Relaxed structures: GeSb2S2Te2

In GeSb2S2Te2, every Sb atom was replaced by As or Bi. Each began in the structure of GeSb2S2Te2, and the atoms and the lattice relaxed within its symmetry.

GeAs2S2Te2 (Cm), unstable to distortion according to a learned potential, relaxed in PBEsol (GPAW):
{"group": "Cm", "cell": {"a": 12.944, "b": 5.478, "c": 11.174, "beta": 116.57}, "sites": [["As", "2a", 0.0207, 0.5, 0.7132], ["As", "2a", 0.0381, 0.5, 0.2609], ["As", "2a", 0.2267, 0, 0.4009], ["As", "2a", 0.2373, 0, 0.8965], ["Ge", "2a", 0.0127, 0, 0.5004], ["Ge", "2a", 0.0325, 0, 0.0408], ["S", "2a", 0.0249, 0, 0.2585], ["S", "2a", 0.2165, 0, 0.5994], ["S", "2a", 0.2295, 0.5, 0.3663], ["S", "2a", 0.4765, 0, 0.4919], ["Te", "2a", 0.2479, 0.5, 0.837], ["Te", "2a", 0.2599, 0, 0.143], ["Te", "2a", 0.4853, 0, 0.9949], ["Te", "2a", 0.4916, 0.5, 0.7462]]}

GeBi2S2Te2 (Cm), unstable to distortion according to a learned potential, relaxed in PBEsol (GPAW):
{"group": "Cm", "cell": {"a": 13.272, "b": 5.839, "c": 11.784, "beta": 115.15}, "sites": [["Bi", "2a", 0.2472, 0.5, 0.1122], ["Bi", "2a", 0.2546, 0.5, 0.5992], ["Bi", "2a", 0.4763, 0, 0.7237], ["Bi", "2a", 0.4774, 0, 0.2605], ["Ge", "2a", 0.482, 0.5, 0.9615], ["Ge", "2a", 0.486, 0.5, 0.4936], ["S", "2a", 0.0228, 0.5, 0.5104], ["S", "2a", 0.2639, 0, 0.6245], ["S", "2a", 0.2927, 0.5, 0.3972], ["S", "2a", 0.4874, 0.5, 0.7528], ["Te", "2a", 0.0168, 0, 0.265], ["Te", "2a", 0.2413, 0, 0.1844], ["Te", "2a", 0.2558, 0.5, 0.8695], ["Te", "2a", 0.4957, 0, 0.9955]]}

GeAs2S2Te2 (Cm), held on the lattice of GeSb2S2Te2, relaxed in r2SCAN (VASP):
{"group": "Cm", "cell": {"a": 13.464, "b": 5.855, "c": 11.988, "beta": 114.38}, "sites": [["As", "2a", 0.2635, 0.5, 0.1048], ["As", "2a", 0.2876, 0.5, 0.607], ["As", "2a", 0.4585, 0, 0.745], ["As", "2a", 0.4714, 0, 0.2828], ["Ge", "2a", 0.4649, 0.5, 0.9456], ["Ge", "2a", 0.4885, 0.5, 0.4836], ["S", "2a", 0.0117, 0.5, 0.4796], ["S", "2a", 0.2822, 0, 0.6499], ["S", "2a", 0.3002, 0.5, 0.4295], ["S", "2a", 0.4679, 0.5, 0.7441], ["Te", "2a", 0.0078, 0.5, 0.9834], ["Te", "2a", 0.2522, 0.5, 0.882], ["Te", "2a", 0.2566, 0, 0.1631], ["Te", "2a", 0.4869, 0.5, 0.2496]]}

GeAs2S2Te2 (Cm), held on the lattice of GeSb2S2Te2, relaxed in PBEsol (GPAW):
{"group": "Cm", "cell": {"a": 13.038, "b": 5.74, "c": 11.575, "beta": 115.11}, "sites": [["As", "2a", 0.2608, 0.5, 0.1034], ["As", "2a", 0.2774, 0.5, 0.6046], ["As", "2a", 0.46, 0, 0.7422], ["As", "2a", 0.4779, 0, 0.2839], ["Ge", "2a", 0.4699, 0.5, 0.9534], ["Ge", "2a", 0.4889, 0.5, 0.4919], ["S", "2a", 0.0217, 0.5, 0.4932], ["S", "2a", 0.2737, 0, 0.644], ["S", "2a", 0.2904, 0.5, 0.4166], ["S", "2a", 0.4726, 0.5, 0.7418], ["Te", "2a", 0.009, 0.5, 0.9922], ["Te", "2a", 0.2466, 0.5, 0.8701], ["Te", "2a", 0.2542, 0, 0.1627], ["Te", "2a", 0.4971, 0.5, 0.25]]}
